Monoclinic Cu3Sc2GaO6 from first principles

This crystal was derived from CuGaO2 (R-3m) by replacing 66.7% of the Ga by Sc in an ordered pattern.

VASP relaxed the cell in PBEsol, with PBE PAW potentials (O, Sc_sv, Cu, Ga_d), a 520 eV cutoff, Gaussian smearing of 0.02 eV. A copy was also relaxed with the machine-learned potential PET-OMAD-S.

Computing times, on virtual CPUs of a shared Intel Xeon server
Method | k-points | One run
PBEsol (VASP) | 6×6×5 | 4.2 min on 2 CPUs
PET-OMAD-S | n/a | under 1 s on 1 CPU
One run is the wall time to compute the 12-atom cell from scratch, at fixed geometry with those k-points, plus any analysis of its bands, orbitals and charges, which differs between methods.

The thermal expansion is from quasi-harmonic theory to first order, for the perfect crystal. Against 85 measured crystals, PBEsol's mean coefficient was typically 8% off in insulators and 12% in metals, mostly too low, and one time in ten a quarter off or more. The phonons were computed in supercells, with k-meshes of their own. The learned potential's expansion is only a rough guide: typically 10% off PBEsol's, and at times a third or more.

The crystal is monoclinic (C2/m). Its primitive cell in POSCAR format:
Cu3Sc2GaO6
1.0
-4.7025 -2.715 -0.0059
4.7022 -2.7144 0.0029
1.5725 0.9079 5.6772
O Cu Sc Ga
6 3 2 1
Direct
0.5598 0.3183 0.6786
0.8789 0 0.6787
0.2415 0.6817 0.6786
0.1211 0 0.3213
0.4402 0.6817 0.3214
0.7585 0.3183 0.3214
0 0 0
0.3425 0.685 0
0.6575 0.315 0
0.8333 0.6666 0.5
0.1667 0.3334 0.5
0.5 0 0.5

Property | Method and value
Band gap (eV) | PBEsol gives 2.08
Formation energy (eV/atom) | PBEsol gives −2.066
Volume per atom (Å³) | PBEsol gives 12.07, PET-OMAD-S gives 12.02
Mean linear thermal expansion coefficient at 300 K (10⁻⁶/K) | PBEsol gives 3.09, PET-OMAD-S gives 2.85

In PBEsol the gap is direct in this ordered cell; the valence edge is mainly Cu d.

At 0 K, PBEsol finds no imaginary vibration at the zone centre. Its PBEsol energy of mixing from CuGaO2 and CuScO2 in the R-3m structure is +28 meV/atom.